Relaxed structures: Al3NPAs

In Al3NPAs, every Al atom was replaced by B, Ga or In. Each began in the structure of Al3NPAs, and the atoms and the lattice relaxed within its symmetry.

B3NPAs (P3m1), unstable to distortion according to a learned potential, relaxed in PBE (VASP):
{"group": "P3m1", "cell": {"a": 3.114, "c": 7.584}, "sites": [["As", "1a", 0, 0, 0.2631], ["B", "1a", 0, 0, 0.9892], ["B", "1b", "1/3", "2/3", 0.3721], ["B", "1c", "2/3", "1/3", 0.645], ["N", "1b", "1/3", "2/3", 0.5785], ["P", "1c", "2/3", "1/3", 0.9021]]}

Ga3NPAs (P3m1), relaxed in PBE (VASP):
{"group": "P3m1", "cell": {"a": 3.744, "c": 9.226}, "sites": [["As", "1a", 0, 0, 0.2596], ["Ga", "1a", 0, 0, 0.9925], ["Ga", "1b", "1/3", "2/3", 0.3717], ["Ga", "1c", "2/3", "1/3", 0.6415], ["N", "1b", "1/3", "2/3", 0.5843], ["P", "1c", "2/3", "1/3", 0.9003]]}

Ga3NPAs (P3m1), held on the lattice of Al3NPAs, relaxed in PBE (VASP):
{"group": "P3m1", "cell": {"a": 3.687, "c": 9.163}, "sites": [["As", "1a", 0, 0, 0.2586], ["Ga", "1a", 0, 0, 0.9929], ["Ga", "1b", "1/3", "2/3", 0.3724], ["Ga", "1c", "2/3", "1/3", 0.6414], ["N", "1b", "1/3", "2/3", 0.5854], ["P", "1c", "2/3", "1/3", 0.8993]]}
